Orthorhombic Fe2Co2PtNi from first principles

The starting structure is that of CoFe (Pm-3m), with 1/3 of the Co replaced by Ni and 1/3 of the Fe replaced by Pt in one ordered arrangement.

The geometry is from PBEsol (Quantum ESPRESSO, 45 Ry cutoff) under symmetry constraints. Values from the machine-learned potential PET-OMat-S follow a separate relaxation.

Computing times, on virtual CPUs of a shared server
Method | k-points | One run
PBEsol (Quantum ESPRESSO) | 10×10×10 | 4.8 min on 16 CPUs
PET-OMat-S | n/a | under 1 s on 1 CPU
One run is the wall time to compute the 6-atom cell from scratch, at fixed geometry with those k-points, plus any analysis of its bands, orbitals and charges, which differs between methods.

The density of states is a broadened average over interpolated bands, and can be 20% or more from the value at the Fermi level itself. The spins were started parallel, and another order may lie lower.

The crystal is orthorhombic, Amm2 (No. 38), with a = 3.517 Å, b = 3.646 Å, c = 10.841 Å. Its sites are Fe 2a (0, 0, 0.0001), 2a (0, 0, 0.3347); Co 2b (1/2, 0, 0.4960), 2b (1/2, 0, 0.1654); Ni 2b (1/2, 0, 0.8365); Pt 2a (0, 0, 0.6673).

At 0 K, PET-OMat-S finds no imaginary vibration in a supercell of 48 atoms.

Formation energy (eV/atom): PBEsol gives −0.064, PET-OMat-S gives −0.072
Spin moment per atom (μB): PBEsol gives 1.62
Volume per atom (Å³): PBEsol gives 11.58, PET-OMat-S gives 12.04
Bulk modulus (GPa): PET-OMat-S gives 167
Density of states at E_F (states/eV per atom): PBEsol gives 0.85

It has no band gap in PBEsol, and the states at the Fermi level are mainly Co d and Fe d. The force field EAM has no result, as it relaxes the parent to another structure.